Relaxed structures: RuNiSi4

In RuNiSi4, every Ru atom was replaced by Co, W or Ir. Each began in the structure of RuNiSi4, and the atoms and the lattice relaxed within its symmetry.

RuNiSi4 (C2/m), relaxed in MS2 (GPAW):
{"group": "C2/m", "cell": {"a": 12.43, "b": 3.781, "c": 7.061, "beta": 95.75}, "sites": [["Ni", "4i", 0.1327, 0.5, 0.9085], ["Ru", "4i", 0.1062, 0, 0.4057], ["Si", "4i", 0.0556, 0.5, 0.1914], ["Si", "4i", 0.0796, 0, 0.736], ["Si", "4i", 0.1828, 0, 0.0903], ["Si", "4i", 0.1938, 0.5, 0.5899]]}

RuNiSi4 (C2/m), relaxed in LDA (SIESTA):
{"group": "C2/m", "cell": {"a": 12.404, "b": 3.796, "c": 6.906, "beta": 95.03}, "sites": [["Ni", "4i", 0.1329, 0.5, 0.9027], ["Ru", "4i", 0.1057, 0, 0.3988], ["Si", "4i", 0.0549, 0.5, 0.1897], ["Si", "4i", 0.0797, 0, 0.7361], ["Si", "4i", 0.1843, 0, 0.082], ["Si", "4i", 0.1935, 0.5, 0.5827]]}

CoNiSi4 (C2/m), relaxed in PBE (VASP):
{"group": "C2/m", "cell": {"a": 12.613, "b": 3.8, "c": 6.601, "beta": 99.97}, "sites": [["Co", "4i", 0.1243, 0, 0.3725], ["Ni", "4i", 0.1257, 0.5, 0.8751], ["Si", "4i", 0.0623, 0, 0.6826], ["Si", "4i", 0.0627, 0.5, 0.19], ["Si", "4i", 0.1868, 0, 0.0655], ["Si", "4i", 0.1882, 0.5, 0.5579]]}

WNiSi4 (C2/m), relaxed in MS2 (GPAW):
{"group": "C2/m", "cell": {"a": 12.77, "b": 3.497, "c": 7.584, "beta": 90.25}, "sites": [["Ni", "4i", 0.1328, 0.5, 0.9039], ["Si", "4i", 0.0501, 0.5, 0.1708], ["Si", "4i", 0.0818, 0, 0.7297], ["Si", "4i", 0.1855, 0, 0.0875], ["Si", "4i", 0.1997, 0.5, 0.5975], ["W", "4i", 0.1006, 0, 0.4009]]}

WNiSi4 (C2/m), relaxed in LDA (SIESTA):
{"group": "C2/m", "cell": {"a": 12.76, "b": 3.48, "c": 7.468, "beta": 90.98}, "sites": [["Ni", "4i", 0.1333, 0.5, 0.9042], ["Si", "4i", 0.049, 0.5, 0.1685], ["Si", "4i", 0.0816, 0, 0.731], ["Si", "4i", 0.1867, 0, 0.0872], ["Si", "4i", 0.2006, 0.5, 0.5977], ["W", "4i", 0.1006, 0, 0.4003]]}

IrNiSi4 (C2/m), relaxed in PBE (VASP):
{"group": "C2/m", "cell": {"a": 13.054, "b": 3.936, "c": 6.856, "beta": 99.69}, "sites": [["Ir", "4i", 0.1216, 0, 0.3583], ["Ni", "4i", 0.1288, 0.5, 0.8727], ["Si", "4i", 0.0558, 0.5, 0.1685], ["Si", "4i", 0.0694, 0, 0.6925], ["Si", "4i", 0.1861, 0.5, 0.5645], ["Si", "4i", 0.1893, 0, 0.0468]]}

IrNiSi4 (C2/m), relaxed in LDA (SIESTA):
{"group": "C2/m", "cell": {"a": 12.899, "b": 3.884, "c": 6.774, "beta": 99.62}, "sites": [["Ir", "4i", 0.1217, 0, 0.359], ["Ni", "4i", 0.1288, 0.5, 0.8739], ["Si", "4i", 0.0557, 0.5, 0.1685], ["Si", "4i", 0.0694, 0, 0.6939], ["Si", "4i", 0.1859, 0.5, 0.5664], ["Si", "4i", 0.1897, 0, 0.0471]]}
